Relaxed structures: NaMgAs

In NaMgAs, every As atom was replaced by P or Bi. Each began in the structure of NaMgAs, and the atoms and the lattice relaxed within its symmetry.

NaMgAs (R-3m), relaxed in r2SCAN (VASP):
{"group": "R-3m", "cell": {"a": 4.523, "c": 23.469}, "sites": [["As", "6c", 0, 0, 0.2594], ["Mg", "6c", 0, 0, 0.3739], ["Na", "6c", 0, 0, 0.1277]]}

NaMgAs (R-3m), relaxed in PBEsol (VASP):
{"group": "R-3m", "cell": {"a": 4.524, "c": 23.545}, "sites": [["As", "6c", 0, 0, 0.2594], ["Mg", "6c", 0, 0, 0.3738], ["Na", "6c", 0, 0, 0.1279]]}

NaMgP (R-3m), relaxed in r2SCAN (VASP):
{"group": "R-3m", "cell": {"a": 4.4, "c": 22.92}, "sites": [["Mg", "6c", 0, 0, 0.374], ["Na", "6c", 0, 0, 0.1278], ["P", "6c", 0, 0, 0.2602]]}

NaMgP (R-3m), relaxed in PBEsol (VASP):
{"group": "R-3m", "cell": {"a": 4.397, "c": 22.957}, "sites": [["Mg", "6c", 0, 0, 0.374], ["Na", "6c", 0, 0, 0.128], ["P", "6c", 0, 0, 0.2602]]}

NaMgBi (R-3m), relaxed in PBEsol (VASP):
{"group": "R-3m", "cell": {"a": 4.93, "c": 25.502}, "sites": [["Bi", "6c", 0, 0, 0.2575], ["Mg", "6c", 0, 0, 0.3733], ["Na", "6c", 0, 0, 0.1276]]}

NaMgP (R-3m), held on the lattice of NaMgAs, relaxed in r2SCAN (VASP):
{"group": "R-3m", "cell": {"a": 4.523, "c": 23.461}, "sites": [["Mg", "6c", 0, 0, 0.3731], ["Na", "6c", 0, 0, 0.1256], ["P", "6c", 0, 0, 0.2614]]}

NaMgP (R-3m), held on the lattice of NaMgAs, relaxed in PBEsol (VASP):
{"group": "R-3m", "cell": {"a": 4.524, "c": 23.545}, "sites": [["Mg", "6c", 0, 0, 0.3731], ["Na", "6c", 0, 0, 0.1256], ["P", "6c", 0, 0, 0.2616]]}
